Relaxed structures: ZrZn2

One point defect at a time was put into ZrZn2: Zn vacancy; Zr vacancy; Zn-on-Zr antisite. The perfect cell has 24 atoms. Its lattice was held, and the atoms relaxed.

ZrZn2 (Fd-3m), relaxed in PBEsol (Quantum ESPRESSO):
{"group": "Fd-3m", "origin": 2, "cell": {"a": 7.266}, "sites": [["Zn", "16c", 0, 0, 0], ["Zr", "8b", 0.125, 0.125, 0.625]]}

A neutral Zn vacancy in ZrZn2 (Fd-3m), 24-atom cell, relaxed in PBEsol (Quantum ESPRESSO):
{"group": "R-3m", "cell": {"a": 10.276, "c": 12.585}, "sites": [["Zn", "9d", 0, 0.5, 0.5], ["Zn", "18f", 0, 0.2512, 0], ["Zn", "18h", 0.082, 0.1641, 0.6619], ["Zr", "6c", 0, 0, 0.1251], ["Zr", "18h", 0.004, 0.502, 0.8757]]}

A neutral Zr vacancy in ZrZn2 (Fd-3m), 24-atom cell, relaxed in PBEsol (Quantum ESPRESSO):
{"group": "P-43m", "cell": {"a": 7.266}, "sites": [["Zn", "4e", 0.1236, 0.1236, 0.1236], ["Zn", "12i", 0.1208, 0.3721, 0.3721], ["Zr", "3d", 0, 0, 0.5], ["Zr", "4e", 0.2669, 0.2669, 0.7331]]}

A neutral Zn-on-Zr antisite in ZrZn2 (Fd-3m), 24-atom cell, relaxed in PBEsol (Quantum ESPRESSO):
{"group": "P-43m", "cell": {"a": 7.266}, "sites": [["Zn", "1b", 0.5, 0.5, 0.5], ["Zn", "4e", 0.1241, 0.1241, 0.1241], ["Zn", "12i", 0.1199, 0.3721, 0.3721], ["Zr", "3d", 0, 0, 0.5], ["Zr", "4e", 0.2604, 0.2604, 0.7396]]}
